Relaxed structures: NaBS2

One point defect at a time was put into NaBS2: B vacancy; Na vacancy. The perfect cell has 32 atoms. Its lattice was held, and the atoms relaxed.

A neutral Na vacancy in NaBS2 (P21/c), 32-atom cell, spin-polarized, relaxed in PBEsol (GPAW):
31
Lattice="-7.2305 5.4579 -0.0037 -7.2305 -5.4579 -0.0037 3.4185 0 10.0968" pbc="T T T"
Na -11.399 1.308 1.121
Na -4.18 1.308 1.273
S -3.194 -1.454 1.529
S -10.431 -1.437 1.511
S -1.471 0.97 1.851
B -8.813 -0.868 2.006
B -1.59 -0.867 2.046
S -8.757 0.993 2.027
S -7.279 -1.743 2.41
B -7.273 -3.602 2.556
B -7.334 1.864 2.744
S -7.363 3.718 2.697
S -5.804 -4.164 3.359
S -5.826 1.275 3.502
Na -4.882 -1.506 3.84
Na -4.834 4.13 3.841
Na -6.178 1.508 6.228
S -5.089 -1.153 6.587
S -5.124 4.192 6.626
S -3.756 -3.755 7.382
B -3.712 -1.893 7.433
B -3.705 3.558 7.488
S -3.814 1.724 7.754
B -9.482 0.872 7.97
S -9.521 -0.984 8.17
B -2.298 0.814 8.218
S -2.415 -1.044 8.387
S -7.862 1.471 8.439
S -0.689 1.416 8.613
Na -6.834 -1.407 8.768
Na 0.371 -1.22 8.795
